Relaxed structures: Ga3AlAs3Sb

In Ga3AlAs3Sb, a fraction x of the As atoms was replaced by P. Every composition used one cell of 8 atoms with 3 of these sites, and the atoms and the lattice relaxed.

Ga3AlAs3Sb (Pmm2), relaxed in PBEsol:
{"group": "Pmm2", "cell": {"a": 4.09, "b": 8.183, "c": 5.757}, "sites": [["Al", "1c", 0.5, 0, 0.4909], ["As", "1a", 0, 0, 0.2494], ["As", "2h", 0.5, 0.2424, 0.7494], ["Ga", "1d", 0.5, 0.5, 0.5271], ["Ga", "2g", 0, 0.2375, 0.9914], ["Sb", "1b", 0, 0.5, 0.2508]]}

Ga3AlP3Sb (Pmm2), relaxed in PBEsol:
{"group": "Pmm2", "cell": {"a": 3.968, "b": 7.948, "c": 5.596}, "sites": [["Al", "1c", 0.5, 0, 0.4874], ["Ga", "1d", 0.5, 0.5, 0.5412], ["Ga", "2g", 0, 0.2309, 0.9868], ["P", "1a", 0, 0, 0.249], ["P", "2h", 0.5, 0.2389, 0.7493], ["Sb", "1b", 0, 0.5, 0.2503]]}
